Relaxed structures: Cd2AsI

In Cd2AsI, a fraction x of the As atoms was replaced by Sb. Every composition used one cell of 8 atoms with 2 of these sites, and the atoms and the lattice relaxed.

Cd2AsI (I-42d), relaxed in PBEsol (our DFT code):
{"group": "I-42d", "cell": {"a": 6.395, "c": 12.872}, "sites": [["As", "4a", 0, 0, 0], ["Cd", "8d", 0.1813, 0.75, 0.125], ["I", "4b", 0, 0, 0.5]]}

Cd2AsI (I-42d), relaxed in r2SCAN (our DFT code):
{"group": "I-42d", "cell": {"a": 6.476, "c": 12.981}, "sites": [["As", "4a", 0, 0, 0], ["Cd", "8d", 0.1761, 0.75, 0.125], ["I", "4b", 0, 0, 0.5]]}

Cd2AsI (I-42d), relaxed in AM05 (VASP):
{"group": "I-42d", "cell": {"a": 6.451, "c": 12.929}, "sites": [["As", "4a", 0, 0, 0], ["Cd", "8d", 0.179, 0.75, 0.125], ["I", "4b", 0, 0, 0.5]]}

Cd2AsI (I-42d), relaxed in r2SCAN+SOC (our DFT code):
{"group": "I-42d", "cell": {"a": 6.477, "c": 12.979}, "sites": [["As", "4a", 0, 0, 0], ["Cd", "8d", 0.176, 0.75, 0.125], ["I", "4b", 0, 0, 0.5]]}

Cd2AsI (I-42d), relaxed in LDA (CP2K):
{"group": "I-42d", "cell": {"a": 6.355, "c": 12.766}, "sites": [["As", "4a", 0, 0, 0], ["Cd", "8d", 0.1824, 0.75, 0.125], ["I", "4b", 0, 0, 0.5]]}

Cd4SbAsI2 (I-4), relaxed in PBEsol (our DFT code):
{"group": "I-4", "cell": {"a": 6.483, "c": 13.239}, "sites": [["As", "2a", 0, 0, 0], ["Cd", "8g", 0.1932, 0.7612, 0.1209], ["I", "2b", 0, 0, 0.5], ["I", "2d", 0, 0.5, 0.75], ["Sb", "2c", 0, 0.5, 0.25]]}

Cd4SbAsI2 (I-4), relaxed in r2SCAN (our DFT code):
{"group": "I-4", "cell": {"a": 6.567, "c": 13.374}, "sites": [["As", "2a", 0, 0, 0], ["Cd", "8g", 0.1881, 0.7613, 0.1209], ["I", "2b", 0, 0, 0.5], ["I", "2d", 0, 0.5, 0.75], ["Sb", "2c", 0, 0.5, 0.25]]}

Cd4SbAsI2 (I-4), relaxed in AM05 (VASP):
{"group": "I-4", "cell": {"a": 6.543, "c": 13.303}, "sites": [["As", "2a", 0, 0, 0], ["Cd", "8g", 0.1903, 0.761, 0.121], ["I", "2b", 0, 0, 0.5], ["I", "2d", 0, 0.5, 0.75], ["Sb", "2c", 0, 0.5, 0.25]]}

Cd4SbAsI2 (I-4), relaxed in r2SCAN+SOC (our DFT code):
{"group": "I-4", "cell": {"a": 6.567, "c": 13.37}, "sites": [["As", "2a", 0, 0, 0], ["Cd", "8g", 0.188, 0.7613, 0.1209], ["I", "2b", 0, 0, 0.5], ["I", "2d", 0, 0.5, 0.75], ["Sb", "2c", 0, 0.5, 0.25]]}

Cd4SbAsI2 (I-4), relaxed in SCAN+rVV10 (VASP):
{"group": "I-4", "cell": {"a": 6.503, "c": 13.218}, "sites": [["As", "2a", 0, 0, 0], ["Cd", "8g", 0.1896, 0.7596, 0.1211], ["I", "2b", 0, 0, 0.5], ["I", "2d", 0, 0.5, 0.75], ["Sb", "2c", 0, 0.5, 0.25]]}

Cd4SbAsI2 (I-4), relaxed in LDA (CP2K):
{"group": "I-4", "cell": {"a": 6.438, "c": 13.12}, "sites": [["As", "2a", 0, 0, 0], ["Cd", "8g", 0.1941, 0.7611, 0.1209], ["I", "2b", 0, 0, 0.5], ["I", "2d", 0, 0.5, 0.75], ["Sb", "2c", 0, 0.5, 0.25]]}

Cd2SbI (I-42d), relaxed in PBEsol (our DFT code):
{"group": "I-42d", "cell": {"a": 6.571, "c": 13.589}, "sites": [["Cd", "8d", 0.2054, 0.75, 0.125], ["I", "4b", 0, 0, 0.5], ["Sb", "4a", 0, 0, 0]]}

Cd2SbI (I-42d), relaxed in r2SCAN (our DFT code):
{"group": "I-42d", "cell": {"a": 6.655, "c": 13.752}, "sites": [["Cd", "8d", 0.2004, 0.75, 0.125], ["I", "4b", 0, 0, 0.5], ["Sb", "4a", 0, 0, 0]]}

Cd2SbI (I-42d), relaxed in r2SCAN+SOC (our DFT code):
{"group": "I-42d", "cell": {"a": 6.655, "c": 13.748}, "sites": [["Cd", "8d", 0.2002, 0.75, 0.125], ["I", "4b", 0, 0, 0.5], ["Sb", "4a", 0, 0, 0]]}

Cd2SbI (I-42d), relaxed in SCAN+rVV10 (VASP):
{"group": "I-42d", "cell": {"a": 6.59, "c": 13.542}, "sites": [["Cd", "8d", 0.2008, 0.75, 0.125], ["I", "4b", 0, 0, 0.5], ["Sb", "4a", 0, 0, 0]]}

Cd2SbI (I-42d), relaxed in LDA (CP2K):
{"group": "I-42d", "cell": {"a": 6.52, "c": 13.459}, "sites": [["Cd", "8d", 0.2063, 0.75, 0.125], ["I", "4b", 0, 0, 0.5], ["Sb", "4a", 0, 0, 0]]}
